Ba4SbTe2I (Cmme)

This crystal was derived from Ba4SbTe2Cl (I4/mmm) by replacing Cl by I, then rearranging the I and Te atoms into a pattern of space group Cmme.

The geometry is from HSE06 (VASP, 520 eV cutoff) under symmetry constraints. Values from r2SCAN (VASP) and the machine-learned potential PET-OMat-S follow a separate relaxation.

Computing times, on virtual CPUs of a shared Intel Xeon server
Method | k-points | One run
HSE06 (VASP) | 2×2×2 | 7.7 min on 16 CPUs
r2SCAN (VASP) | 3×3×3 | 7.2 min on 8 CPUs
mBJ (VASP) | 3×3×3 | 6.3 min on 4 CPUs
rMGGAC (VASP) | 3×3×3 | 13 min on 12 CPUs
HSE03 (VASP) | 2×2×2 | 4.6 min on 16 CPUs
PET-OMat-S | n/a | under 1 s on 1 CPU
One run is the wall time to compute the 16-atom cell from scratch, at fixed geometry with those k-points, plus any analysis of its bands, orbitals and charges, which differs between methods. Semilocal runs correct the energies, forces and stresses of HSE06 (VASP) for a coarse k-mesh, and a single run's time leaves them out.

Spin-orbit coupling is left out of the properties listed below, though the crystal holds I, Sb and Te. The formation energy's elemental references include the I2 molecule. The HSE06 k-mesh is coarse, which can put its gap about 0.05 eV off.

{"space_group": "Cmme (No. 67)", "abc_angstrom": [10.027, 14.071, 10.059], "angles": [90, 90, 90], "sites": [["Te", "4g", 0, 0.25, 0.2458], ["Sb", "4g", 0, 0.75, 0.2445], ["I", "4a", 0.25, 0, 0], ["Te", "4b", 0.25, 0, 0.5], ["Ba", "4e", 0.25, 0.25, 0], ["Ba", "4f", 0.25, 0.25, 0.5], ["Ba", "8m", 0, 0.0061, 0.7337]]}

Band gap (eV): HSE06 gives 0.95, r2SCAN gives 0.64
Formation energy (eV/atom): HSE06 gives −1.815, r2SCAN gives −1.902, PET-OMat-S gives −1.597
Volume per atom (Å³): HSE06 gives 44.35, r2SCAN gives 44.65, PET-OMat-S gives 45.22
Bulk modulus (GPa): PET-OMat-S gives 25

In HSE06 the valence edge is mainly Sb p; the conduction edge is mainly Ba d. PBEsol in the program VASP disagrees on the band gap, giving 0.24 eV. PBEsol+D3(BJ) in the program GPAW disagrees on the band gap, giving 0.34 eV.

At 0 K, PET-OMat-S finds no imaginary vibration in a supercell of 64 atoms. In HSE06 another ordering, of space group P2, lies 18 meV/atom lower.